Crystal record: Ge3S2Se (I4/mmm)

This crystal was built from Pb3S2Se (I4/mmm; itself made from PbS by substitution) by replacing Pb by Ge.

We optimised the atoms and lattice with plane-wave PBE in VASP, keeping the symmetry. For comparison we relaxed it with the machine-learned potential PET-MAD-S 1.6 and r2SCAN (VASP).

Computing times, on virtual CPUs of a shared server
Method | k-points | One run
PBE (VASP) | 10×10×10 | 3.8 min on 1 CPU
r2SCAN (VASP) | 10×10×10 | 2.9 min on 1 CPU
PET-MAD-S 1.6 | n/a | under 1 s on 1 CPU
One run is the wall time to compute the 6-atom cell from scratch, at fixed geometry with those k-points, plus any analysis of its bands, orbitals and charges, which differs between methods.

A machine-learned potential finds that this structure, once disturbed, distorts and gains at least 31 meV per atom. The formation energy's elemental references include the S8 molecule.

data_Ge3S2Se
_symmetry_space_group_name_H-M 'I4/mmm'
_symmetry_Int_Tables_number 139
_cell_length_a 3.903
_cell_length_b 3.903
_cell_length_c 16.54
_cell_angle_alpha 90
_cell_angle_beta 90
_cell_angle_gamma 90
loop_
_atom_site_label
_atom_site_fract_x
_atom_site_fract_y
_atom_site_fract_z
S1 0 0 0.3321
Se1 0 0 0
Ge1 0 0 0.1713
Ge2 0 0 0.5

Formation energy (eV/atom): PBE gives −0.195, PET-MAD-S 1.6 gives −0.151
Volume per atom (Å³): PBE gives 21.00, PET-MAD-S 1.6 gives 20.79, r2SCAN gives 20.51

Local-orbital LDA in the program SIESTA disagrees on the formation energy, giving −0.367 eV/atom.

At 0 K, PET-MAD-S 1.6 finds it unstable, with imaginary vibration at the zone centre (down to 140i cm⁻¹).